Relaxed structures: ZrRu

Films of ZrRu with (110) faces were cut to different thicknesses. Each has the bulk's composition, and bare surfaces. The in-plane lattice was held at the bulk's, and all atoms relaxed.

The (110) surface of ZrRu (Pm-3m), 4.6 Å film, relaxed in PBEsol:
4
Lattice="3.2319 0 0 0 4.5705 0 0 0 15.2851" pbc="T T F"
Zr 1.616 0 6.503
Ru 0 2.285 6.713
Ru 0 0 8.572
Zr 1.616 2.285 8.782

The (110) surface of ZrRu (Pm-3m), 4.6 Å film, relaxed in r2SCAN:
4
Lattice="3.2598 0 0 0 4.6101 0 0 0 15.2851" pbc="T T F"
Zr 1.63 0 6.499
Ru 0 2.305 6.704
Ru 0 0 8.581
Zr 1.63 2.305 8.786

The (110) surface of ZrRu (Pm-3m), 9.1 Å film, relaxed in PBEsol:
8
Lattice="3.2319 0 0 0 4.5705 0 0 0 19.8552" pbc="T T F"
Zr 1.616 0 6.473
Ru 0 2.285 6.683
Ru 0 0 8.763
Zr 1.616 2.285 8.769
Zr 1.616 0 11.086
Ru 0 2.285 11.092
Ru 0 0 13.173
Zr 1.616 2.285 13.382

The (110) surface of ZrRu (Pm-3m), 9.1 Å film, relaxed in r2SCAN:
8
Lattice="3.2598 0 0 0 4.6101 0 0 0 19.8552" pbc="T T F"
Zr 1.63 0 6.449
Ru 0 2.305 6.66
Ru 0 0 8.758
Zr 1.63 2.305 8.758
Zr 1.63 0 11.097
Ru 0 2.305 11.098
Ru 0 0 13.195
Zr 1.63 2.305 13.406

The (110) surface of ZrRu (Pm-3m), 13.7 Å film, relaxed in PBEsol:
12
Lattice="3.2319 0 0 0 4.5705 0 0 0 24.4253" pbc="T T F"
Zr 1.616 0 6.46
Ru 0 2.285 6.695
Ru 0 0 8.778
Zr 1.616 2.285 8.762
Zr 1.616 0 11.063
Ru 0 2.285 11.09
Ru 0 0 13.335
Zr 1.616 2.285 13.363
Ru 0 2.285 15.647
Zr 1.616 0 15.663
Ru 0 0 17.73
Zr 1.616 2.285 17.965

The (110) surface of ZrRu (Pm-3m), 13.7 Å film, relaxed in r2SCAN:
12
Lattice="3.2598 0 0 0 4.6101 0 0 0 24.4253" pbc="T T F"
Zr 1.63 0 6.41
Ru 0 2.305 6.658
Zr 1.63 2.305 8.73
Ru 0 0 8.759
Zr 1.63 0 11.053
Ru 0 2.305 11.085
Ru 0 0 13.34
Zr 1.63 2.305 13.373
Zr 1.63 0 15.696
Ru 0 2.305 15.666
Ru 0 0 17.768
Zr 1.63 2.305 18.015

The (110) surface of ZrRu (Pm-3m), 18.3 Å film, relaxed in PBEsol:
16
Lattice="3.2319 0 0 0 4.5705 0 0 0 28.9954" pbc="T T F"
Zr 1.616 0 6.455
Ru 0 2.285 6.689
Ru 0 0 8.778
Zr 1.616 2.285 8.761
Zr 1.616 0 11.061
Ru 0 2.285 11.087
Ru 0 0 13.354
Zr 1.616 2.285 13.354
Zr 1.616 0 15.642
Ru 0 2.285 15.641
Ru 0 0 17.908
Zr 1.616 2.285 17.934
Zr 1.616 0 20.234
Ru 0 2.285 20.218
Ru 0 0 22.306
Zr 1.616 2.285 22.54

The (110) surface of ZrRu (Pm-3m), 18.3 Å film, relaxed in r2SCAN:
16
Lattice="3.2598 0 0 0 4.6101 0 0 0 28.9954" pbc="T T F"
Zr 1.63 0 6.385
Ru 0 2.305 6.632
Ru 0 0 8.74
Zr 1.63 2.305 8.707
Zr 1.63 0 11.027
Ru 0 2.305 11.066
Ru 0 0 13.346
Zr 1.63 2.305 13.34
Ru 0 2.305 15.649
Zr 1.63 0 15.655
Ru 0 0 17.93
Zr 1.63 2.305 17.968
Zr 1.63 0 20.289
Ru 0 2.305 20.255
Ru 0 0 22.363
Zr 1.63 2.305 22.61
